Tetragonal BaAg2GaGe from first principles

This crystal was built from BaAu2GaGe (I-4m2) by replacing Au by Ag.

How was it computed?
Our DFT code relaxed the cell in PBEsol, with our DFT code's soft PAW datasets, plane waves to 420 eV, Gaussian smearing of 0.1 eV. A copy was also relaxed with the machine-learned potential PET-MAD-S 1.6.

Computing times, on virtual CPUs of a shared AMD EPYC server
Method | k-points | One run
PBEsol (our DFT code) | 8×8×8 | 36 s on 1 CPU
r2SCAN (our DFT code) | 8×8×8 | 55 s on 1 CPU
MS-PBEl (VASP) | 8×8×8 | not given
HSE06 (our DFT code) | 7×7×7 | 80 s on 4 CPUs
PET-MAD-S 1.6 | n/a | under 1 s on 1 CPU
One run is the wall time to compute the 5-atom cell from scratch, at fixed geometry with those k-points, plus any analysis of its bands, orbitals and charges, which differs between methods.

The plasma energy is the unscreened one, from the bands' slopes on the Fermi surface, which was sampled on a fine grid of its own, and not on the k-mesh. It is not the plasmon's energy, which is shifted by transitions between bands. Among metals that have been measured, Drude fits to optical data mostly come within 10% of such values for simple and noble metals. They are up to about 40% lower for transition metals and their compounds, and lower still for strongly correlated ones. The mean over directions is a root mean square, and can be far from the value in any one direction: here the values in the basal plane and along c differ by a factor of up to 1.8. The product ρλ of resistivity and mean free path follows from the Fermi surface alone, which was sampled on a fine grid of its own, and not on the k-mesh. It assumes one mean free path λ for all electrons, and gives neither ρ nor λ by itself. The smaller it is, the less resistivity a thin film's or wire's surfaces add. As a guide to real films it is rough: among metals that have been measured, fits to resistivity against thickness match it for some, and are larger for most, at times tenfold. The mean over directions is a harmonic one, and can be far from the value in any one direction: here the values in the basal plane and along c differ by a factor of up to 3.0.

Where are the atoms?
The crystal is tetragonal (I-4m2). Its primitive cell in JSON:
{"lattice_angstrom": [[-4.6012, 0.0, 0.0], [0.0, 4.6012, 0.0], [2.3006, -2.3006, -5.4152]], "species": ["Ga", "Ge", "Ba", "Ag", "Ag"], "fractional": [[0.25, 0.75, 0.5], [0.75, 0.25, 0.5], [0.0, 0.0, 0.0], [0.6297, 0.6297, 0.2593], [0.3703, 0.3703, 0.7407]]}

What is known of its stability?
At 0 K, PET-MAD-S 1.6 finds no imaginary vibration in a supercell of 40 atoms.

What does the calculation predict?
Formation energy (eV/atom): PBEsol gives −0.265, PET-MAD-S 1.6 gives −0.271
Volume per atom (Å³): PBEsol gives 22.93, PET-MAD-S 1.6 gives 23.94
Drude plasma energy (mean over directions), in eV: PBEsol gives 5.12
Resistivity times mean free path, ρλ (mean over directions), in 10⁻¹⁶ Ω m²: PBEsol gives 13.2

It has no band gap in PBEsol. It has none in HSE06 either.